Relaxed structures: Pb6CdTe7

In Pb6CdTe7, every Cd atom was replaced by Zn or Hg. Each began in the structure of Pb6CdTe7, and the atoms and the lattice relaxed within its symmetry.

Pb6ZnTe7 (I4/mmm), unstable to distortion according to a learned potential, relaxed in PBEsol:
{"group": "I4/mmm", "cell": {"a": 4.517, "c": 44.074}, "sites": [["Pb", "4e", 0, 0, 0.0686], ["Pb", "4e", 0, 0, 0.2142], ["Pb", "4e", 0, 0, 0.3606], ["Te", "2a", 0, 0, 0], ["Te", "4e", 0, 0, 0.1421], ["Te", "4e", 0, 0, 0.2878], ["Te", "4e", 0, 0, 0.4373], ["Zn", "2b", 0, 0, 0.5]]}

Pb6ZnTe7 (I4/mmm), unstable to distortion according to a learned potential, relaxed in r2SCAN:
{"group": "I4/mmm", "cell": {"a": 4.589, "c": 44.7}, "sites": [["Pb", "4e", 0, 0, 0.0675], ["Pb", "4e", 0, 0, 0.2131], ["Pb", "4e", 0, 0, 0.3595], ["Te", "2a", 0, 0, 0], ["Te", "4e", 0, 0, 0.1419], ["Te", "4e", 0, 0, 0.2876], ["Te", "4e", 0, 0, 0.4381], ["Zn", "2b", 0, 0, 0.5]]}

Pb6HgTe7 (I4/mmm), unstable to distortion according to a learned potential, relaxed in PBEsol:
{"group": "I4/mmm", "cell": {"a": 4.526, "c": 44.533}, "sites": [["Hg", "2b", 0, 0, 0.5], ["Pb", "4e", 0, 0, 0.0699], ["Pb", "4e", 0, 0, 0.2142], ["Pb", "4e", 0, 0, 0.359], ["Te", "2a", 0, 0, 0], ["Te", "4e", 0, 0, 0.1424], ["Te", "4e", 0, 0, 0.2868], ["Te", "4e", 0, 0, 0.4324]]}

Pb6HgTe7 (I4/mmm), unstable to distortion according to a learned potential, relaxed in r2SCAN:
{"group": "I4/mmm", "cell": {"a": 4.596, "c": 45.145}, "sites": [["Hg", "2b", 0, 0, 0.5], ["Pb", "4e", 0, 0, 0.0693], ["Pb", "4e", 0, 0, 0.2137], ["Pb", "4e", 0, 0, 0.3587], ["Te", "2a", 0, 0, 0], ["Te", "4e", 0, 0, 0.1422], ["Te", "4e", 0, 0, 0.2867], ["Te", "4e", 0, 0, 0.4324]]}
